Relaxed structures from a DFT study of interstitial C in Si3N4 (P31c)

They can include metastable forms and reference structures, such as a clean host or a free molecule. Learned potentials proposed many of the starting structures, and made any amorphous part.

A periodic cell (CN48Si36), relaxed in DD-RSH-CAM:
85
Lattice="3.8763 -6.7139 5.6197 -7.7525 0 5.6197 -3.8763 -6.7139 -5.6197" pbc="T T T"
N -3.862 -6.741 -3.976
N -2.654 -8.869 -2.588
N -6.346 -6.771 -2.623
N -2.615 -4.638 -2.569
N -1.674 -11.122 -1.276
N -5.019 -9.362 -1.255
N -8.764 -6.45 -1.285
N -1.003 -6.478 -1.271
N -5.693 -4.528 -1.3
N -1.06 -2.688 -1.271
Si -3.542 -8.45 -1.162
N -3.871 -6.754 -1.169
Si -5.521 -6.238 -1.2
Si -2.53 -5.663 -1.16
C -3.844 -2.609 -0.396
Si -1.328 -10.016 0.012
Si -6.176 -9.612 0.022
Si -7.971 -7.306 0.008
Si -0.204 -7.314 0.028
Si -5.393 -3.505 0.04
Si -2.099 -3.042 0.051
N -2.59 -8.842 0.214
N -6.315 -6.813 0.209
N -2.54 -4.713 0.268
N -1.154 -10.847 1.543
N -5.554 -9.058 1.548
N -8.765 -7.043 1.539
N -1.63 -2.338 1.546
Si -10.296 -7.86 1.647
Si -5.484 -7.33 1.645
N -1.001 -7.05 1.574
Si -3.545 -5.069 1.634
N -5.076 -4.24 1.558
Si -1.617 -0.605 1.615
Si 0.325 -11.757 1.654
Si -2.537 -7.875 1.654
N -3.853 -6.762 1.651
N 0.021 -4.442 2.409
N -3.896 -11.249 2.461
N -7.737 -4.527 2.524
Si -4.103 -12.929 2.791
Si -2.338 -10.602 2.788
Si -5.216 -10.191 2.814
Si -7.952 -6.21 2.825
Si -0.19 -6.103 2.792
Si -6.172 -3.885 2.848
Si 1.583 -3.839 2.806
Si -9.074 -3.49 2.822
Si -1.329 -3.456 2.833
N -6.493 -11.352 3.032
N -2.729 -8.924 2.997
N -6.305 -6.72 3.028
N 1.463 -6.632 2.991
N -2.674 -4.545 3.005
N -6.487 -2.177 3.013
N -5.03 -9.37 4.348
Si 2.286 -6.141 4.432
N -0.963 -5.976 4.352
Si -2.589 -5.508 4.435
N -5.547 -4.446 4.371
Si -7.371 -1.725 4.437
Si -6.412 -12.335 4.454
Si -3.545 -8.46 4.451
N -3.825 -6.739 4.451
Si -5.475 -6.184 4.457
N -0.365 -8.325 4.56
N -3.867 -2.264 5.32
N -7.728 -8.993 5.35
Si -0.22 -6.962 5.517
Si -6.158 -9.635 5.642
Si -5.197 -3.31 5.638
N -6.536 -11.323 5.844
N -6.302 -6.802 5.829
N 1.461 -6.717 5.83
N -6.461 -2.127 5.836
N -2.691 -8.961 5.864
N -2.725 -4.565 5.851
N -1.007 -7.047 7.083
N -5.551 -9.064 7.183
Si -2.532 -7.898 7.222
N -5.023 -4.121 7.168
Si -5.482 -7.325 7.265
N -3.846 -6.762 7.257
Si -3.562 -5.048 7.276
N -3.848 -6.746 10.064

A periodic cell (CN48Si36, charge -1, net moment 1 μB), relaxed in DD-RSH-CAM:
85
Lattice="3.8763 -6.7139 5.6197 -7.7525 0 5.6197 -3.8763 -6.7139 -5.6197" pbc="T T T"
N -3.887 -6.692 -3.961
N -2.702 -8.84 -2.599
N -6.327 -6.614 -2.597
N -2.692 -4.567 -2.568
N -1.672 -11.103 -1.309
N -5.049 -9.31 -1.265
N -1.067 -6.457 -1.269
N -8.803 -6.391 -1.274
N -5.555 -4.378 -1.293
Si -2.564 -5.588 -1.172
N -1.217 -2.544 -1.248
Si -3.563 -8.411 -1.145
N -3.877 -6.709 -1.138
Si -5.503 -6.096 -1.125
Si -1.299 -10.013 -0.035
Si -6.192 -9.509 0.045
Si -7.999 -7.265 0.003
Si -0.197 -7.279 -0.015
Si -2.327 -2.87 0.04
N -2.567 -8.891 0.177
N -6.365 -6.811 0.152
N -2.554 -4.575 0.214
N -4.954 -5.208 1.412
N -1.166 -10.821 1.506
N -5.569 -8.929 1.546
N -0.948 -7.071 1.543
N -8.804 -6.992 1.537
C -5.422 -3.941 1.453
Si 0.309 -11.712 1.641
Si -2.406 -8.012 1.649
Si -5.409 -7.004 1.628
Si -3.315 -5.3 1.59
N -1.706 -2.277 1.559
Si -10.328 -7.809 1.652
N -3.649 -6.966 1.677
Si -1.647 -0.538 1.654
N -3.906 -11.165 2.504
N -0.001 -4.459 2.504
N -7.88 -4.469 2.633
Si -4.11 -12.842 2.827
Si -2.313 -10.595 2.806
Si -5.242 -10.081 2.778
Si -7.996 -6.176 2.844
Si -0.217 -6.146 2.819
Si 1.56 -3.804 2.805
Si -1.346 -3.416 2.824
Si -6.376 -3.709 2.921
Si -9.181 -3.393 2.859
N -6.508 -11.27 3.021
N 1.423 -6.657 3.028
N -2.59 -4.61 2.992
N -6.681 -2.028 3.045
N -2.584 -8.92 3.069
N -6.387 -6.72 3.068
N -5.021 -9.298 4.336
N -1.033 -6.373 4.348
Si -6.439 -12.262 4.444
Si -3.579 -8.333 4.382
N -3.905 -6.633 4.406
Si -5.542 -6.08 4.423
N -5.653 -4.345 4.375
Si 2.23 -6.106 4.454
Si -2.566 -5.539 4.453
Si -7.505 -1.623 4.487
N -7.72 -8.958 5.3
N 0.011 -8.897 5.281
N -3.92 -2.228 5.315
Si -1.411 -9.831 5.501
Si -6.15 -9.576 5.621
Si -0.234 -7.228 5.63
Si -5.264 -3.236 5.63
N -6.539 -11.261 5.842
N -2.634 -8.627 5.755
N -6.324 -6.718 5.824
N 1.41 -6.701 5.842
N -2.69 -4.513 5.828
N -6.536 -2.065 5.84
N -5.572 -8.995 7.166
N -1.031 -6.995 7.172
N -5.055 -4.054 7.152
Si -2.589 -7.77 7.252
Si -5.514 -7.253 7.256
N -3.898 -6.645 7.26
Si -3.572 -4.953 7.255
N -3.897 -6.645 10.106

A periodic cell (CN48Si36, charge -2), relaxed in DD-RSH-CAM:
85
Lattice="3.8763 -6.7139 5.6197 -7.7525 0 5.6197 -3.8763 -6.7139 -5.6197" pbc="T T T"
N -3.917 -6.666 -3.995
N -2.811 -8.819 -2.554
N -6.345 -6.567 -2.646
N -2.614 -4.539 -2.617
N -1.752 -11.084 -1.265
N -3.789 -6.584 -1.271
N -8.856 -6.41 -1.272
N -0.99 -6.331 -1.25
N -5.543 -4.325 -1.298
N -1.176 -2.597 -1.255
Si -5.446 -6.096 -1.21
Si -2.521 -5.519 -1.186
Si -3.867 -8.352 -1.036
N -5.54 -7.894 -0.431
Si -1.433 -9.93 0
Si -6.143 -9.482 -0.036
Si -8.054 -7.272 0.022
Si -0.242 -7.237 0.018
Si -5.236 -3.243 0.006
Si -2.322 -2.847 0.038
N -2.69 -8.77 0.23
C -6.305 -6.732 0.223
N -2.687 -4.528 0.216
N -1.204 -10.759 1.533
N -5.05 -4.059 1.546
N -8.836 -6.988 1.576
N -1.041 -7.028 1.55
Si -3.59 -5.015 1.625
N -1.705 -2.293 1.575
Si -1.658 -0.549 1.649
Si 0.275 -11.683 1.652
N -5.667 -9.055 1.672
Si -10.372 -7.812 1.708
Si -2.586 -7.817 1.653
Si -5.503 -7.324 1.709
N -3.882 -6.703 1.676
N 0.01 -4.525 2.355
N -7.753 -4.451 2.51
N -3.921 -11.149 2.577
Si -4.127 -12.831 2.845
Si -2.34 -10.502 2.829
Si -0.238 -6.156 2.808
Si -7.966 -6.143 2.825
Si -6.189 -3.802 2.832
Si 1.491 -3.768 2.831
Si -1.323 -3.524 2.799
Si -9.093 -3.402 2.818
Si -5.283 -10.14 2.881
N -2.71 -8.818 3.047
N 1.4 -6.688 3.047
N -2.639 -4.64 2.985
N -6.587 -2.114 3.036
N -6.545 -11.315 3.057
N -6.333 -6.661 3.087
N -5.055 -9.313 4.408
N -1.044 -6.378 4.351
N -5.606 -4.372 4.376
N -0.988 -3.116 4.384
Si -6.486 -12.291 4.468
Si -3.586 -8.38 4.475
N -3.894 -6.681 4.487
Si -5.523 -6.104 4.492
Si 2.207 -6.102 4.459
Si -2.577 -5.529 4.475
Si -7.461 -1.672 4.479
N -7.795 -8.924 5.334
N -3.945 -2.236 5.339
N -0.015 -8.911 5.354
Si -6.224 -9.569 5.649
Si -0.251 -7.229 5.637
Si -5.259 -3.248 5.664
N -6.595 -11.255 5.841
N 1.398 -6.735 5.832
N -2.755 -4.524 5.844
N -2.627 -8.78 5.85
N -6.343 -6.733 5.867
N -6.537 -2.068 5.865
N -5.578 -8.996 7.17
N -1.049 -6.979 7.173
N -5.08 -4.055 7.199
Si -2.58 -7.795 7.28
Si -5.518 -7.266 7.286
N -3.898 -6.679 7.291
Si -3.597 -4.958 7.267
N -3.923 -6.691 10.089

A periodic cell (CN48Si36, net moment 2 μB), relaxed in DD-RSH-CAM:
85
Lattice="3.8763 -6.7139 5.6197 -7.7525 0 5.6197 -3.8763 -6.7139 -5.6197" pbc="T T T"
N -3.871 -6.747 -3.98
N -2.663 -8.872 -2.589
N -6.34 -6.77 -2.62
N -2.601 -4.663 -2.58
N -1.675 -11.122 -1.275
N -5.025 -9.363 -1.257
N -1.004 -6.482 -1.272
N -8.771 -6.446 -1.28
N -5.696 -4.522 -1.279
N -1.058 -2.702 -1.265
Si -3.547 -8.453 -1.16
N -3.877 -6.757 -1.166
Si -5.524 -6.231 -1.191
Si -2.532 -5.668 -1.159
C -3.795 -2.643 -0.464
Si -1.331 -10.019 0.017
Si -6.181 -9.608 0.022
Si -7.974 -7.306 0.008
Si -0.205 -7.312 0.027
Si -5.339 -3.463 0.028
Si -2.127 -3.075 0.036
N -2.596 -8.847 0.219
N -6.318 -6.818 0.213
N -2.522 -4.746 0.289
N -1.154 -10.848 1.55
N -8.77 -7.046 1.537
N -5.068 -4.229 1.54
N -1.631 -2.348 1.526
N -5.556 -9.061 1.551
Si -10.302 -7.863 1.645
Si -5.489 -7.332 1.649
N -1.005 -7.053 1.568
Si -3.543 -5.071 1.639
Si -1.625 -0.617 1.611
Si 0.322 -11.765 1.656
Si -2.537 -7.875 1.655
N -3.858 -6.766 1.658
N 0.011 -4.456 2.433
N -3.892 -11.239 2.474
N -7.734 -4.527 2.513
Si -4.092 -12.919 2.81
Si -2.328 -10.6 2.804
Si -5.22 -10.191 2.819
Si -7.961 -6.209 2.822
Si -0.204 -6.122 2.8
Si -6.17 -3.881 2.831
Si 1.573 -3.843 2.809
Si -9.076 -3.497 2.826
Si -1.338 -3.455 2.827
N -6.494 -11.353 3.033
N -2.694 -8.912 3.017
N -6.313 -6.719 3.026
N 1.46 -6.628 2.996
N -2.683 -4.542 3.014
N -6.496 -2.176 3.003
N -5.029 -9.369 4.353
Si -3.555 -8.447 4.445
Si 2.284 -6.139 4.435
N -0.998 -6.018 4.36
Si -2.61 -5.505 4.438
N -5.552 -4.441 4.361
Si -7.379 -1.734 4.436
Si -6.42 -12.334 4.459
N -0.186 -8.287 4.467
N -3.845 -6.732 4.451
Si -5.49 -6.178 4.455
N -3.872 -2.265 5.322
N -7.733 -8.993 5.353
Si -6.163 -9.633 5.646
Si -0.241 -6.952 5.56
Si -5.202 -3.311 5.636
N -6.542 -11.321 5.846
N -2.629 -8.897 5.826
N -6.307 -6.797 5.833
N 1.445 -6.708 5.83
N -6.463 -2.127 5.832
N -2.73 -4.562 5.854
N -1.012 -7.035 7.11
N -5.547 -9.066 7.185
Si -2.535 -7.884 7.227
N -5.033 -4.122 7.168
Si -5.487 -7.325 7.268
N -3.853 -6.756 7.259
Si -3.569 -5.043 7.278
N -3.852 -6.751 10.066

A periodic cell (CN48Si36), relaxed in HSE06:
85
Lattice="3.8763 -6.7139 5.6197 -7.7525 0 5.6197 -3.8763 -6.7139 -5.6197" pbc="T T T"
N -3.865 -6.759 -3.981
N -2.673 -8.895 -2.592
N -6.313 -6.725 -2.575
N -2.667 -4.618 -2.602
N -1.675 -11.141 -1.257
N -5.024 -9.358 -1.275
N -1.039 -6.473 -1.275
N -5.533 -4.424 -1.267
N -1.135 -2.657 -1.347
Si -3.551 -8.441 -1.165
N -3.86 -6.738 -1.162
N -8.756 -6.435 -1.25
Si -5.487 -6.159 -1.154
Si -2.541 -5.614 -1.199
Si -1.347 -10.001 -0.006
Si -6.15 -9.654 0.011
Si -7.946 -7.309 0.01
Si -0.221 -7.284 0.018
Si -5.152 -3.27 -0.028
Si -2.251 -2.917 -0.023
N -2.63 -8.851 0.225
N -6.305 -6.761 0.247
N -2.582 -4.611 0.189
N -1.158 -10.825 1.528
N -5.517 -9.08 1.532
N -8.771 -7.139 1.538
N -4.861 -4.045 1.502
N -1.66 -2.343 1.521
Si 0.296 -11.769 1.624
Si -10.324 -7.908 1.628
N -1.011 -7.05 1.552
N -3.841 -6.734 1.644
Si -3.463 -5.045 1.612
Si -1.622 -0.61 1.65
Si -2.539 -7.873 1.652
Si -5.458 -7.35 1.653
N -8.112 -3.846 1.733
C -7.445 -4.689 2.407
N -3.855 -11.224 2.529
N 0.016 -4.495 2.498
Si -9.361 -3.287 2.705
Si -4.082 -12.907 2.829
Si -2.287 -10.573 2.818
Si -5.202 -10.192 2.833
Si -0.217 -6.171 2.83
Si 1.59 -3.872 2.83
Si -5.896 -3.8 2.845
Si -1.322 -3.463 2.811
Si -7.938 -6.414 2.857
N -6.473 -11.367 3.029
N -2.67 -8.892 3.029
N 1.437 -6.647 3.046
N -2.578 -4.649 3.027
N -6.275 -6.879 3.086
N -6.392 -2.152 3.063
N -5.019 -9.374 4.38
N -1.006 -6.435 4.355
N -5.414 -4.44 4.365
Si -7.395 -1.755 4.418
Si -6.422 -12.342 4.463
Si -3.54 -8.454 4.465
N -3.848 -6.756 4.465
Si -5.471 -6.179 4.452
Si 2.273 -6.156 4.469
Si -2.536 -5.631 4.46
N -7.796 -8.949 5.205
N 0.069 -8.962 5.256
N -3.838 -2.274 5.324
Si -6.25 -9.599 5.592
Si -0.2 -7.291 5.625
Si -5.175 -3.316 5.656
N -6.613 -11.295 5.81
N -2.543 -8.817 5.809
N 1.444 -6.761 5.847
N -6.36 -6.66 5.828
N -2.649 -4.623 5.846
N -6.503 -2.196 5.83
N -5.984 -8.87 7.157
Si -5.562 -7.228 7.249
N -1.002 -7.043 7.161
N -5.005 -4.133 7.183
Si -2.529 -7.881 7.264
N -3.877 -6.775 7.268
Si -3.537 -5.065 7.271
N -3.852 -6.764 10.072

A periodic cell (CN48Si36), relaxed in DD-RSH-CAM:
85
Lattice="3.8763 -6.7139 5.6197 -7.7525 0 5.6197 -3.8763 -6.7139 -5.6197" pbc="T T T"
N -3.862 -6.756 -3.985
N -2.682 -8.895 -2.596
N -6.308 -6.714 -2.585
N -2.669 -4.62 -2.602
N -1.675 -11.14 -1.259
N -5.023 -9.359 -1.272
N -1.038 -6.473 -1.272
N -5.535 -4.425 -1.266
N -1.145 -2.65 -1.347
Si -3.551 -8.44 -1.165
N -3.859 -6.738 -1.167
N -8.755 -6.438 -1.248
Si -5.486 -6.16 -1.156
Si -2.543 -5.614 -1.198
Si -1.347 -10.003 -0.004
Si -6.15 -9.651 0.014
Si -7.945 -7.313 0.011
Si -0.221 -7.286 0.021
Si -5.155 -3.274 -0.024
Si -2.255 -2.912 -0.019
N -2.623 -8.846 0.22
N -6.302 -6.772 0.24
N -2.592 -4.605 0.186
N -1.161 -10.826 1.531
N -5.517 -9.084 1.536
N -8.768 -7.142 1.539
N -4.862 -4.047 1.507
N -1.661 -2.346 1.525
Si 0.297 -11.765 1.622
Si -10.324 -7.907 1.626
Si -2.54 -7.872 1.648
Si -5.457 -7.354 1.649
N -1.011 -7.049 1.554
N -3.842 -6.736 1.64
Si -3.465 -5.048 1.61
Si -1.617 -0.612 1.645
N -8.115 -3.849 1.759
C -7.445 -4.692 2.413
N -3.855 -11.228 2.545
N 0.017 -4.496 2.514
Si -9.367 -3.286 2.708
Si -4.081 -12.91 2.831
Si -2.29 -10.572 2.822
Si -5.198 -10.193 2.837
Si -0.216 -6.171 2.831
Si 1.589 -3.868 2.83
Si -5.896 -3.799 2.849
Si -1.319 -3.463 2.816
Si -7.938 -6.419 2.859
N -6.465 -11.372 3.021
N -2.677 -8.891 3.024
N 1.441 -6.636 3.039
N -2.57 -4.654 3.02
N -6.273 -6.873 3.078
N -6.4 -2.152 3.056
N -5.022 -9.373 4.383
N -1.005 -6.434 4.357
Si -5.467 -6.18 4.446
N -5.417 -4.44 4.368
Si -7.398 -1.755 4.414
Si -6.421 -12.343 4.457
Si -3.541 -8.455 4.463
N -3.845 -6.758 4.461
Si 2.275 -6.154 4.465
Si -2.537 -5.63 4.456
N -7.796 -8.951 5.225
N 0.063 -8.963 5.276
N -3.839 -2.278 5.337
Si -6.25 -9.599 5.598
Si -0.196 -7.291 5.625
Si -5.178 -3.313 5.657
N -6.617 -11.295 5.803
N -2.54 -8.814 5.807
N 1.45 -6.769 5.84
N -6.356 -6.672 5.816
N -2.658 -4.617 5.839
N -6.498 -2.185 5.824
N -5.974 -8.868 7.158
Si -5.563 -7.227 7.243
N -1 -7.043 7.159
N -5.005 -4.132 7.182
Si -2.53 -7.876 7.262
N -3.879 -6.772 7.262
Si -3.536 -5.065 7.268
N -3.85 -6.763 10.067

A periodic cell (CN48Si36, charge +1, atomic moments summing to 0.7 μB), relaxed in r2SCAN:
85
Lattice="3.8763 -6.7139 5.6197 -7.7525 0 5.6197 -3.8763 -6.7139 -5.6197" pbc="T T T"
N -3.859 -6.768 -3.961
N -2.66 -8.897 -2.589
N -6.306 -6.731 -2.585
N -2.694 -4.538 -2.599
N -1.788 -11.224 -1.298
N -5.021 -9.373 -1.272
N -8.753 -6.476 -1.288
N -1.007 -6.068 -1.29
N -5.557 -4.442 -1.253
N -1.149 -2.647 -1.258
Si -3.558 -8.443 -1.178
N -3.847 -6.735 -1.165
Si -5.493 -6.179 -1.156
Si -2.618 -5.513 -1.179
Si -0.23 -6.904 -0.053
Si -6.16 -9.641 0.014
Si -7.955 -7.309 0.011
Si -5.209 -3.305 0.014
Si -2.304 -2.902 0.021
Si -1.549 -10.217 0.051
N -2.646 -8.906 0.219
N -6.312 -6.782 0.224
N -2.704 -4.576 0.242
N -1.004 -7.052 1.476
N -5.03 -4.116 1.546
N -1.68 -2.348 1.548
Si 0.334 -11.794 1.645
N -1.183 -10.929 1.551
N -5.551 -9.062 1.555
Si -2.543 -7.883 1.619
Si -5.487 -7.324 1.648
N -8.754 -7.054 1.557
N -3.852 -6.754 1.643
Si -10.286 -7.874 1.652
Si -3.569 -5.04 1.662
Si -1.615 -0.622 1.651
N -7.75 -4.438 2.417
N -3.858 -11.24 2.492
N -0.014 -4.526 2.459
Si -4.071 -12.932 2.808
Si -2.296 -10.589 2.847
Si -5.202 -10.208 2.804
Si -0.221 -6.208 2.809
Si -7.952 -6.108 2.766
Si 1.549 -3.872 2.781
Si -6.174 -3.828 2.803
Si -1.354 -3.479 2.814
Si -9.108 -3.448 2.836
N -2.606 -8.882 3.017
N 1.406 -6.777 3.008
N -6.309 -6.654 3.004
N -2.63 -4.634 3.041
N -6.532 -2.148 3.037
N -6.503 -11.344 3.061
N -4.941 -9.415 4.347
N -1.018 -6.445 4.337
N -5.558 -4.406 4.338
Si -6.406 -12.396 4.449
Si -3.5 -8.438 4.439
Si 2.235 -6.238 4.429
Si -5.466 -6.13 4.424
N -7.888 -8.356 4.512
N -3.856 -6.748 4.45
Si -2.543 -5.617 4.464
Si -7.421 -1.741 4.466
C -7.69 -9.365 5.194
N 0.005 -8.978 5.304
N -3.853 -2.278 5.328
Si -0.216 -7.3 5.624
Si -5.209 -3.301 5.627
Si -5.923 -9.83 5.676
N -2.61 -8.851 5.843
N 1.435 -6.791 5.839
N -6.309 -6.684 5.832
N -6.486 -2.145 5.848
N -6.395 -11.466 5.899
N -2.647 -4.615 5.859
N -5.547 -9.049 7.148
Si -5.502 -7.309 7.236
N -1.017 -7.047 7.151
N -5.025 -4.13 7.161
Si -2.547 -7.86 7.268
N -3.871 -6.745 7.263
Si -3.553 -5.046 7.277
N -3.876 -6.759 10.075

A periodic cell (CN48Si36, charge -1, atomic moments summing to 0.5 μB), relaxed in r2SCAN:
85
Lattice="3.8763 -6.7139 5.6197 -7.7525 0 5.6197 -3.8763 -6.7139 -5.6197" pbc="T T T"
N -3.878 -6.712 -3.942
N -2.55 -4.598 -2.652
N -2.627 -8.933 -2.623
N -6.391 -6.798 -2.586
N -4.644 -5.019 -1.397
N -1.676 -11.118 -1.306
N -5.025 -9.437 -1.271
N -8.801 -6.366 -1.255
N -1.111 -6.346 -1.266
N -1.167 -2.587 -1.279
Si -3.484 -8.643 -1.157
Si -5.38 -6.491 -1.215
Si -2.857 -5.532 -1.18
N -3.767 -7.041 -1.125
Si -1.3 -10.012 -0.006
Si -6.195 -9.603 0.002
Si -7.994 -7.247 0.009
Si -0.278 -7.21 -0.037
Si -2.277 -2.883 0.026
Si -5.239 -3.049 0.101
N -6.345 -6.749 0.189
N -2.623 -8.949 0.272
N -2.598 -4.55 0.263
N -1.182 -10.806 1.521
N -5.6 -9.001 1.533
N -8.793 -6.998 1.541
N -1.067 -7.02 1.522
N -1.627 -2.303 1.536
Si -2.625 -7.781 1.574
Si -5.552 -7.257 1.645
N -3.934 -6.647 1.599
Si -3.589 -4.955 1.613
N -5.034 -3.989 1.557
Si -1.63 -0.573 1.644
Si 0.28 -11.71 1.691
Si -10.314 -7.835 1.671
N -3.934 -11.169 2.449
N -0.01 -4.511 2.472
N -7.734 -4.434 2.483
Si -2.411 -10.404 2.693
Si -4.101 -12.847 2.844
Si -5.262 -10.123 2.815
Si -0.259 -6.184 2.808
Si -8.047 -6.109 2.85
Si 1.572 -3.881 2.769
Si -6.187 -3.769 2.812
Si -1.354 -3.471 2.786
Si -9.087 -3.417 2.804
N -6.544 -11.276 3.042
N -2.832 -8.738 2.955
N -6.378 -6.655 3.028
N 1.39 -6.701 3.044
N -2.66 -4.589 3.021
N -6.557 -2.082 3.039
C -1.645 -10.699 4.262
N -5.596 -4.365 4.338
N -5.054 -9.322 4.359
Si -3.608 -8.358 4.448
N -1.053 -6.382 4.354
Si -2.593 -5.565 4.449
Si -6.463 -12.27 4.469
N -3.928 -6.661 4.455
Si -5.557 -6.098 4.45
Si 2.235 -6.127 4.457
Si -7.452 -1.675 4.466
N -7.761 -8.914 5.299
N -3.889 -2.225 5.296
N 0.058 -8.841 5.427
Si -6.204 -9.581 5.632
Si -5.242 -3.251 5.608
Si -0.222 -7.171 5.664
N -6.601 -11.262 5.844
N -6.371 -6.7 5.842
N -2.687 -4.567 5.846
N -6.509 -2.088 5.841
N -2.671 -8.663 5.865
N 1.423 -6.653 5.873
N -5.05 -4.101 7.115
N -5.571 -8.998 7.151
N -1.064 -6.933 7.178
Si -2.594 -7.739 7.302
Si -5.544 -7.268 7.259
N -3.928 -6.661 7.303
Si -3.579 -4.984 7.268
N -3.889 -6.695 10.094
